Relaxed structures: Pt2S3Te

The S and Te atoms of Pt2S3Te were arranged in different patterns on the sites that they share. All patterns used one cell of 12 atoms with 8 of these sites, and the atoms and the lattice relaxed.

Pt2S3Te (C2/m), relaxed in rev-vdW-DF2 (VASP):
{"group": "C2/m", "cell": {"a": 10.908, "b": 7.317, "c": 8.117, "beta": 128.6}, "sites": [["Pt", "2a", 0, 0, 0], ["Pt", "2b", 0, 0.5, 0], ["Pt", "4f", 0.25, 0.25, 0.5], ["S", "4i", 0.2301, 0, 0.6744], ["S", "8j", 0.0156, 0.2456, 0.8209], ["Te", "4i", 0.1827, 0.5, 0.6781]]}

Pt2S3Te (P-1), relaxed in rev-vdW-DF2 (VASP):
{"group": "P-1", "cell": {"a": 6.274, "b": 6.439, "c": 7.391, "alpha": 106.81, "beta": 106.91, "gamma": 109.01}, "sites": [["Pt", "2i", 0.2536, 0.7502, 0.2465], ["Pt", "2i", 0.2595, 0.7645, 0.7616], ["S", "2i", 0.0307, 0.3074, 0.0841], ["S", "2i", 0.4513, 0.2079, 0.9177], ["S", "2i", 0.4699, 0.1878, 0.4113], ["Te", "2i", 0.072, 0.2869, 0.588]]}
